Relaxed structures: Sc2V2GeSi

One point defect at a time was put into Sc2V2GeSi: Sc vacancy (9-fold site); Sc-on-V antisite. The perfect cell has 24 atoms. Its lattice was held, and the atoms relaxed.

Sc2V2GeSi (P4mm), spin-polarized, relaxed in r2SCAN:
{"group": "P4mm", "cell": {"a": 3.737, "c": 7.214}, "sites": [["Ge", "1b", 0.5, 0.5, 0.5932], ["Sc", "1a", 0, 0, 0.6994], ["Sc", "1b", 0.5, 0.5, 0.9992], ["Si", "1a", 0, 0, 0.1049], ["V", "2c", 0, 0.5, 0.3434]]}

A neutral Sc vacancy (9-fold site) in Sc2V2GeSi (P4mm), 24-atom cell, spin-polarized, relaxed in r2SCAN:
{"group": "I4mm", "cell": {"a": 7.474, "c": 14.429}, "sites": [["Ge", "2a", 0, 0, 0.205], ["Ge", "2a", 0, 0, 0.7031], ["Ge", "4b", 0, 0.5, 0.2014], ["Sc", "2a", 0, 0, 0.4986], ["Sc", "4b", 0, 0.5, 0.4967], ["Sc", "8c", 0.2486, 0.2486, 0.1521], ["Si", "8c", 0.2476, 0.2476, 0.9481], ["V", "8d", 0, 0.2487, 0.8289], ["V", "8d", 0, 0.25, 0.3283]]}

A neutral Sc vacancy (9-fold site) in Sc2V2GeSi (P4mm), 24-atom cell, spin-polarized, relaxed in PBEsol:
{"group": "I4mm", "cell": {"a": 7.414, "c": 14.272}, "sites": [["Ge", "2a", 0, 0, 0.2059], ["Ge", "2a", 0, 0, 0.701], ["Ge", "4b", 0, 0.5, 0.2007], ["Sc", "2a", 0, 0, 0.499], ["Sc", "4b", 0, 0.5, 0.4977], ["Sc", "8c", 0.248, 0.248, 0.1511], ["Si", "8c", 0.2466, 0.2466, 0.9494], ["V", "8d", 0, 0.2477, 0.8283], ["V", "8d", 0, 0.252, 0.3287]]}

A neutral Sc-on-V antisite in Sc2V2GeSi (P4mm), 24-atom cell, spin-polarized, relaxed in r2SCAN (doubtful):
{"group": "Imm2", "cell": {"a": 7.474, "b": 7.474, "c": 14.429}, "sites": [["Ge", "4d", 0, 0.241, 0.2008], ["Ge", "4d", 0, 0.25, 0.6983], ["Sc", "2b", 0, 0.5, 0.3272], ["Sc", "4c", 0.2493, 0.5, 0.6479], ["Sc", "4c", 0.25, 0, 0.6502], ["Sc", "4d", 0, 0.2493, 0.5006], ["Sc", "4d", 0, 0.2509, 0.0033], ["Si", "4c", 0.2396, 0, 0.9508], ["Si", "4c", 0.2496, 0.5, 0.9521], ["V", "2a", 0, 0, 0.3312], ["V", "2a", 0, 0, 0.8254], ["V", "2b", 0, 0.5, 0.8282], ["V", "8e", 0.2361, 0.2623, 0.8282]]}

A neutral Sc-on-V antisite in Sc2V2GeSi (P4mm), 24-atom cell, spin-polarized, relaxed in PBEsol:
{"group": "Imm2", "cell": {"a": 7.414, "b": 7.414, "c": 14.272}, "sites": [["Ge", "4d", 0, 0.2388, 0.2016], ["Ge", "4d", 0, 0.2493, 0.697], ["Sc", "2b", 0, 0.5, 0.3277], ["Sc", "4c", 0.2473, 0.5, 0.1515], ["Sc", "4c", 0.2482, 0.5, 0.6482], ["Sc", "4d", 0, 0.2511, 0.4982], ["Sc", "4d", 0, 0.2517, 0.0027], ["Si", "4c", 0.2374, 0, 0.9505], ["Si", "4c", 0.249, 0.5, 0.9532], ["V", "2a", 0, 0, 0.3322], ["V", "2a", 0, 0, 0.8245], ["V", "2b", 0, 0.5, 0.8273], ["V", "8e", 0.235, 0.2621, 0.8288]]}
